Crystal record: SrGa3 (R-3m)

This crystal was derived from SrZn3 (R-3m) by replacing Zn by Ga.

Method
Our DFT code relaxed the cell in r2SCAN, with our DFT code's soft PAW datasets, plane waves to 500 eV, Gaussian smearing of 0.1 eV. A copy was also relaxed with PBEsol (our DFT code).

Computing times, on virtual CPUs of a shared Intel Xeon server
Method | k-points | One run
r2SCAN (our DFT code) | 10×10×10 | 50 s on 1 CPU
PBEsol (our DFT code) | 10×10×10 | 43 s on 1 CPU
r2SCAN+D4 (VASP) | 10×10×10 | not given
HSE06 (our DFT code) | 8×8×8 | 60 s on 4 CPUs
One run is the wall time to compute the 4-atom cell from scratch, at fixed geometry with those k-points, plus any analysis of its bands, orbitals and charges, which differs between methods.

The plasma energy is the unscreened one, from the bands' slopes on the Fermi surface, which was sampled on a fine grid of its own, and not on the k-mesh. It is not the plasmon's energy, which is shifted by transitions between bands. Among metals that have been measured, Drude fits to optical data mostly come within 10% of such values for simple and noble metals. They are up to about 40% lower for transition metals and their compounds, and lower still for strongly correlated ones. The mean over directions is a root mean square. The resistivity is only the part that phonons cause in a perfect, ordered crystal, by the Boltzmann equation with harmonic phonons and no thermal expansion. In tests, half of 74 compounds measured 1.1 to 2 times r2SCAN's value, or 1.2 to 2.1 times PBEsol's, in part from their defects. A quarter measured more, carbides often several times as much, and a few about a third less than was computed. The mean over directions is the inverse of the mean conductivity, and is near a polycrystal's value.

Structure
The crystal is trigonal (R-3m). Its primitive cell in JSON:
{"lattice_angstrom": [[-4.2779, 0.0, 0.0], [2.1389, -3.7047, 0.0], [2.1389, 1.2349, 5.939]], "species": ["Ga", "Ga", "Ga", "Sr"], "fractional": [[0.0, 0.5, 0.5], [0.4369, 0.2184, 0.6553], [0.5631, 0.7816, 0.3447], [0.0, 0.0, 0.0]]}

Stability
At 0 K, r2SCAN finds no imaginary vibration in a supercell of 256 atoms, though the machine-learned potential PET-OMat-S finds a vibration that is very soft or unstable.

Properties
Method | Formation energy (eV/atom) | Volume per atom (Å³) | Resistivity from phonons at 300 K (mean over directions), in μΩ cm | Drude plasma energy (mean over directions), in eV
r2SCAN | −0.391 | 23.53 | 32.1 | 4.78
PBEsol | −0.362 | 22.92 | 35.4 | 5.00

It has no band gap in r2SCAN. It has none in HSE06 either.